Relaxed structures: HfZrGe2O8

One point defect at a time was put into HfZrGe2O8: Zr-on-Ge antisite (site 1 of 2); Hf interstitial; Li interstitial. The perfect cell has 24 atoms. Its lattice was held, and the atoms relaxed.

A neutral Zr-on-Ge antisite (site 1 of 2) in HfZrGe2O8 (I-4), 24-atom cell, relaxed in PBE (VASP):
24
Lattice="-2.4502 2.4502 5.3222 2.4502 -2.4502 5.3222 4.9005 4.9005 0" pbc="T T T"
Zr 0 0 0.012
O 1.202 1.472 1.727
O 3.699 3.429 1.727
Ge -0.004 2.405 2.667
Ge 4.904 2.496 2.667
O 3.998 1.231 3.509
O 0.902 3.67 3.509
O -0.964 1.221 3.619
O 5.864 3.68 3.619
O 1.577 1.139 4.426
O 3.323 3.762 4.426
Ge 2.45 2.45 5.301
Zr 0 0 5.374
O 3.773 1.585 6.186
O 1.128 3.316 6.186
O -0.993 1.531 6.306
O 5.893 3.369 6.306
O 1.209 0.883 7.117
O 3.691 4.017 7.117
Hf 0.064 2.447 7.977
Hf 4.837 2.453 7.977
O 0.921 1.469 9.69
O 3.979 3.432 9.69
Zr 2.45 2.45 10.6

A neutral Hf interstitial in HfZrGe2O8 (I-4), 24-atom cell, relaxed in PBE (VASP):
25
Lattice="-2.4502 2.4502 5.3222 2.4502 -2.4502 5.3222 4.9005 4.9005 0" pbc="T T T"
O 1.575 1.864 1.711
O 3.814 3.343 1.741
Hf 2.287 0.13 2.556
Ge 4.877 2.36 2.746
Hf 2.538 4.758 2.721
O 3.934 1.069 3.472
O 0.887 4.06 3.559
O 4.138 5.549 3.588
O 5.809 3.587 3.676
Hf 0.106 2.314 4.271
O 3.13 3.465 4.4
O 1.58 0.981 4.461
Ge 2.272 -2.244 5.103
Zr 4.632 4.507 5.39
Ge 2.65 2.233 5.712
O -1.252 1.795 5.894
O 4.572 2.091 5.888
O 1.023 3.19 6.027
O 1.443 -1.264 6.321
O 3.486 3.79 7.042
O 0.357 0.77 7.086
Ge 2.198 0.331 7.174
O 4.11 3.696 9.585
O 0.948 1.361 9.656
Zr 2.592 2.618 10.614
